Relaxed structures: Ti6CuRhPt4

The Cu and Rh atoms of Ti6CuRhPt4 were arranged in different patterns on the sites that they share. All patterns used one cell of 24 atoms with 4 of these sites, and the atoms and the lattice relaxed.

Ti6CuRhPt4 (Fmmm), relaxed in r2SCAN:
{"group": "Fmmm", "cell": {"a": 5.619, "b": 5.62, "c": 22.732}, "sites": [["Cu", "4a", 0, 0, 0], ["Pt", "8i", 0, 0, 0.1641], ["Pt", "8i", 0, 0, 0.3343], ["Rh", "4b", 0, 0, 0.5], ["Ti", "8f", 0.25, 0.25, 0.25], ["Ti", "16j", 0.25, 0.25, 0.0799]]}

Ti6CuRhPt4 (started in Fmmm), relaxed in PBEsol (doubtful: it relaxed to a cell whose proportions differ from the given one's by over 8%):
{"group": "I4/mmm", "cell": {"a": 3.934, "c": 22.72}, "sites": [["Cu", "2b", 0, 0, 0.5], ["Pt", "4e", 0, 0, 0.1655], ["Pt", "4e", 0, 0, 0.3354], ["Rh", "2a", 0, 0, 0], ["Ti", "4d", 0, 0.5, 0.25], ["Ti", "8g", 0, 0.5, 0.08]]}

Ti6CuRhPt4 (Pmmm), relaxed in r2SCAN:
{"group": "Pmmm", "cell": {"a": 2.836, "b": 5.616, "c": 11.287}, "sites": [["Cu", "1d", 0.5, 0, 0.5], ["Pt", "2s", 0.5, 0, 0.1729], ["Pt", "2t", 0.5, 0.5, 0.169], ["Rh", "1h", 0.5, 0.5, 0.5], ["Ti", "2m", 0, 0.248, 0], ["Ti", "4u", 0, 0.2512, 0.3411]]}

Ti6CuRhPt4 (Pmmm), relaxed in PBEsol (doubtful: it relaxed to a cell whose proportions differ from the given one's by over 8%):
{"group": "Pmmm", "cell": {"a": 2.808, "b": 5.566, "c": 11.275}, "sites": [["Cu", "1d", 0.5, 0, 0.5], ["Pt", "2s", 0.5, 0, 0.172], ["Pt", "2t", 0.5, 0.5, 0.1691], ["Rh", "1h", 0.5, 0.5, 0.5], ["Ti", "2m", 0, 0.2484, 0], ["Ti", "4u", 0, 0.2513, 0.3408]]}

Ti6CuRhPt4 (Cmmm), relaxed in r2SCAN:
{"group": "Cmmm", "cell": {"a": 5.613, "b": 22.571, "c": 2.838}, "sites": [["Cu", "2c", 0, 0.5, 0.5], ["Pt", "4j", 0, 0.1654, 0.5], ["Pt", "4j", 0, 0.3363, 0.5], ["Rh", "2d", 0, 0, 0.5], ["Ti", "4e", 0.25, 0.25, 0], ["Ti", "8p", 0.2492, 0.0794, 0]]}

Ti6CuRhPt4 (Cmmm), relaxed in PBEsol (doubtful: it relaxed to a cell whose proportions differ from the given one's by over 8%):
{"group": "Cmmm", "cell": {"a": 5.565, "b": 22.545, "c": 2.809}, "sites": [["Cu", "2c", 0, 0.5, 0.5], ["Pt", "4j", 0, 0.1653, 0.5], ["Pt", "4j", 0, 0.3358, 0.5], ["Rh", "2d", 0, 0, 0.5], ["Ti", "4e", 0.25, 0.25, 0], ["Ti", "8p", 0.2491, 0.0796, 0]]}
